Relaxed structures: BaSnS2

A uniaxial stress strained BaSnS2 along [010]. Positive strain is tensile. The atoms and the rest of the lattice relaxed, so that the only stress is the imposed one.

BaSnS2 (P21/c), relaxed in r2SCAN:
{"group": "P2_1/c", "cell": {"a": 6.14, "b": 12.321, "c": 6.312, "beta": 96.29}, "sites": [["Ba", "4e", 0.0573, 0.6207, 0.2575], ["S", "4e", 0.1239, 0.6241, 0.7633], ["S", "4e", 0.4307, 0.1635, 0.1121], ["Sn", "4e", 0.461, 0.1319, 0.7077]]}

BaSnS2 (P21/c), relaxed in r2SCAN+rVV10:
{"group": "P2_1/c", "cell": {"a": 6.101, "b": 12.154, "c": 6.264, "beta": 97.15}, "sites": [["Ba", "4e", 0.0629, 0.6189, 0.2592], ["S", "4e", 0.1303, 0.6249, 0.7664], ["S", "4e", 0.4226, 0.1608, 0.1069], ["Sn", "4e", 0.4532, 0.1314, 0.699]]}

BaSnS2 (P21/c), -1% uniaxial strain along [010], relaxed in r2SCAN:
{"group": "P2_1/c", "cell": {"a": 6.15, "b": 12.199, "c": 6.321, "beta": 96.26}, "sites": [["Ba", "4e", 0.0621, 0.6198, 0.2593], ["S", "4e", 0.1274, 0.6243, 0.765], ["S", "4e", 0.4266, 0.1624, 0.11], ["Sn", "4e", 0.4584, 0.1312, 0.706]]}

BaSnS2 (P21/c), -1% uniaxial strain along [010], relaxed in PBEsol:
{"group": "P2_1/c", "cell": {"a": 6.058, "b": 11.929, "c": 6.211, "beta": 96.75}, "sites": [["Ba", "4e", 0.0682, 0.6184, 0.265], ["S", "4e", 0.1257, 0.625, 0.7715], ["S", "4e", 0.4215, 0.1568, 0.1097], ["Sn", "4e", 0.4529, 0.1304, 0.6955]]}

BaSnS2 (P21/c), -1% uniaxial strain along [010], relaxed in r2SCAN+rVV10:
{"group": "P2_1/c", "cell": {"a": 6.115, "b": 12.031, "c": 6.271, "beta": 97.19}, "sites": [["Ba", "4e", 0.0677, 0.6177, 0.2618], ["S", "4e", 0.134, 0.6253, 0.7691], ["S", "4e", 0.4186, 0.1592, 0.1042], ["Sn", "4e", 0.4506, 0.1312, 0.6962]]}

BaSnS2 (P21/c), +1% uniaxial strain along [010], relaxed in r2SCAN:
{"group": "P2_1/c", "cell": {"a": 6.131, "b": 12.446, "c": 6.302, "beta": 96.39}, "sites": [["Ba", "4e", 0.0511, 0.6217, 0.2558], ["S", "4e", 0.1195, 0.6239, 0.7618], ["S", "4e", 0.4361, 0.1644, 0.1141], ["Sn", "4e", 0.4645, 0.1326, 0.709]]}

BaSnS2 (P21/c), +1% uniaxial strain along [010], relaxed in PBEsol:
{"group": "P2_1/c", "cell": {"a": 6.033, "b": 12.17, "c": 6.2, "beta": 96.68}, "sites": [["Ba", "4e", 0.0571, 0.6209, 0.2601], ["S", "4e", 0.117, 0.6242, 0.7665], ["S", "4e", 0.4311, 0.1597, 0.1147], ["Sn", "4e", 0.4591, 0.1312, 0.7006]]}

BaSnS2 (P21/c), +1% uniaxial strain along [010], relaxed in r2SCAN+rVV10:
{"group": "P2_1/c", "cell": {"a": 6.09, "b": 12.274, "c": 6.257, "beta": 97.13}, "sites": [["Ba", "4e", 0.058, 0.62, 0.257], ["S", "4e", 0.1265, 0.6246, 0.7643], ["S", "4e", 0.4269, 0.1622, 0.1092], ["Sn", "4e", 0.456, 0.1318, 0.7012]]}

BaSnS2 (P21/c), +2% uniaxial strain along [010], relaxed in r2SCAN:
{"group": "P2_1/c", "cell": {"a": 6.125, "b": 12.569, "c": 6.292, "beta": 96.51}, "sites": [["Ba", "4e", 0.0447, 0.6226, 0.2545], ["S", "4e", 0.1149, 0.6237, 0.7608], ["S", "4e", 0.4418, 0.1652, 0.1157], ["Sn", "4e", 0.4684, 0.1334, 0.7098]]}

BaSnS2 (P21/c), +2% uniaxial strain along [010], relaxed in PBEsol:
{"group": "P2_1/c", "cell": {"a": 6.024, "b": 12.291, "c": 6.193, "beta": 96.71}, "sites": [["Ba", "4e", 0.0504, 0.622, 0.258], ["S", "4e", 0.1118, 0.6239, 0.7645], ["S", "4e", 0.4372, 0.1609, 0.1171], ["Sn", "4e", 0.4633, 0.1318, 0.7027]]}

BaSnS2 (P21/c), +2% uniaxial strain along [010], relaxed in r2SCAN+rVV10:
{"group": "P2_1/c", "cell": {"a": 6.082, "b": 12.396, "c": 6.249, "beta": 97.14}, "sites": [["Ba", "4e", 0.0526, 0.6211, 0.2552], ["S", "4e", 0.1223, 0.6242, 0.7626], ["S", "4e", 0.4318, 0.1634, 0.1113], ["Sn", "4e", 0.4593, 0.1323, 0.703]]}

BaSnS2 (P21/c), +2% uniaxial strain along [010], other dimensions held, relaxed in r2SCAN:
{"group": "P2_1/c", "cell": {"a": 6.14, "b": 12.569, "c": 6.311, "beta": 96.31}, "sites": [["Ba", "4e", 0.0452, 0.6227, 0.2549], ["S", "4e", 0.1146, 0.6238, 0.7607], ["S", "4e", 0.4423, 0.1653, 0.1161], ["Sn", "4e", 0.4695, 0.1334, 0.7112]]}

BaSnS2 (P21/c), +2% uniaxial strain along [010], other dimensions held, relaxed in PBEsol:
{"group": "P2_1/c", "cell": {"a": 6.044, "b": 12.291, "c": 6.205, "beta": 96.7}, "sites": [["Ba", "4e", 0.0501, 0.6221, 0.2583], ["S", "4e", 0.1119, 0.6239, 0.7646], ["S", "4e", 0.4381, 0.1607, 0.1176], ["Sn", "4e", 0.4644, 0.132, 0.7036]]}

BaSnS2 (P21/c), +2% uniaxial strain along [010], other dimensions held, relaxed in r2SCAN+rVV10:
{"group": "P2_1/c", "cell": {"a": 6.101, "b": 12.396, "c": 6.264, "beta": 97.16}, "sites": [["Ba", "4e", 0.0524, 0.6211, 0.2555], ["S", "4e", 0.1225, 0.6242, 0.7627], ["S", "4e", 0.4325, 0.1633, 0.1114], ["Sn", "4e", 0.4601, 0.1324, 0.7037]]}
